Crystal record: Ca2Ti2O5S (Amm2)

This crystal was modelled from Pb2Ti2O5S (Amm2; itself made from PbTiO3 by substitution) by replacing Pb by Ca.

The DFT code relaxed the cell in PBE, with the DFT code's soft PAW datasets, plane waves to 420 eV, Gaussian smearing of 0.02 eV. That geometry also served for the hybrid HSEsol. A copy was also relaxed with the machine-learned potential SevenNet-0 and r2SCAN+rVV10.

Computing times, on virtual CPUs of a shared Intel Xeon (Granite Rapids) server
Method | k-points | One run
PBE | 7×4×4 | 32 s on 1 CPU
r2SCAN+rVV10 | 7×4×4 | 47 s on 1 CPU
HSEsol | 4×2×2 | 1.9 min on 1 CPU
SevenNet-0 | n/a | under 1 s on 1 CPU
One run is the wall time to compute the 10-atom cell from scratch, at fixed geometry with those k-points, plus any analysis of its bands, orbitals and charges, which differs between methods.

The formation energy's elemental references include the S8 molecule.

The crystal is orthorhombic (Amm2). Its primitive cell in fractional coordinates:
a, b, c = 3.634, 6.292, 6.292 Å; α, β, γ = 86.54°, 90°, 90°
O 0 0.5082 0.0468
O 0.5 0.1823 0.8586
O 0 0.0468 0.5082
O 0.5 0.2879 0.2879
O 0.5 0.8586 0.1823
S 0.5 0.6696 0.6696
Ti 0.5 0.4133 0.9965
Ti 0.5 0.9965 0.4133
Ca 0 0.9127 0.9127
Ca 0 0.434 0.434

Ti has 4 O at 1.74 to 1.95 and 1 S at 2.54 Å.

At 0 K, PBE finds almost no stiffness against one strain.

Property | Method and value
Band gap (eV) | PBE gives 1.92, HSEsol gives 3.09, r2SCAN+rVV10 gives 2.33
Formation energy (eV/atom) | PBE gives −2.871, SevenNet-0 gives −2.902, r2SCAN+rVV10 gives −3.194
Volume per atom (Å³) | PBE gives 14.36, SevenNet-0 gives 14.43, r2SCAN+rVV10 gives 13.83
Harmonic-mean electron mass (m_e) | r2SCAN+rVV10 gives 0.913
Harmonic-mean hole mass (m_e) | r2SCAN+rVV10 gives 0.99

In PBE the gap is direct.